Computed properties of W6TeS3 (Amm2)

This crystal was modelled from Nb3S2 (I4/mmm) by replacing Nb by W, then replacing 25% of the S by Se in an ordered pattern, then replacing Se by Te.

Method
We optimised the atoms and lattice with plane-wave r2SCAN+rVV10 in our DFT code, keeping the symmetry. We then ran the hybrid HSE06 (our DFT code) on the result. For comparison we relaxed it with rVV10 (our DFT code).

Computing times, on virtual CPUs of a shared AMD EPYC server
Method | k-points | One run
r2SCAN+rVV10 (our DFT code) | 7×7×7 | 2.6 min on 1 CPU
r2SCAN+rVV10 (VASP) | 7×7×7 | not given
rVV10 (our DFT code) | 7×7×7 | 1.8 min on 1 CPU
mBEEF (VASP) | 7×7×7 | not given
SCAN (VASP) | 7×7×7 | not given
HSE06 (our DFT code) | 7×7×7 | 4.4 min on 8 CPUs
One run is the wall time to compute the 10-atom cell from scratch, at fixed geometry with those k-points, plus any analysis of its bands, orbitals and charges, which differs between methods.

A machine-learned potential finds that this structure, once disturbed, distorts and gains at least 32 meV per atom. The formation energy's elemental references include the S8 molecule. HSE06 tends to make a metal's bands too wide and its moments too large, so a GGA is often nearer to measurement. The density of states is a broadened average over interpolated bands, and can be 20% or more from the value at the Fermi level itself. The k-mesh alone can make changes of about 3% in the density of states, so its trend here is hardly resolved.

Properties
Method | Formation energy (eV/atom) | Volume per atom (Å³) | Density of states at E_F (states/eV per atom)
r2SCAN+rVV10 | 0.050 | 17.66 | 0.69
HSE06 | n/a | n/a | 0.55
rVV10 | 0.056 | 18.38 | 0.71

It has no band gap in r2SCAN+rVV10, and the states at the Fermi level are mainly W d. It has none in HSE06 either.

Stability
In r2SCAN+rVV10 it is unstable against its elements.

Structure
The crystal is orthorhombic (Amm2). Its primitive cell in POSCAR format:
W6TeS3
1.0
2.9814 2.9814 0
2.9891 -2.9891 0
1.4907 1.4907 -9.9098
Te S W
1 3 6
Direct
0.1909 0 0.6182
0.6497 0.5 0.7006
0.3356 0.5 0.3288
0.838 0 0.324
0.0006 0 0.9987
0.4976 0.5 0.0048
0.4035 0 0.1931
0.8977 0.5 0.2047
0.0929 0.5 0.8141
0.5935 0 0.813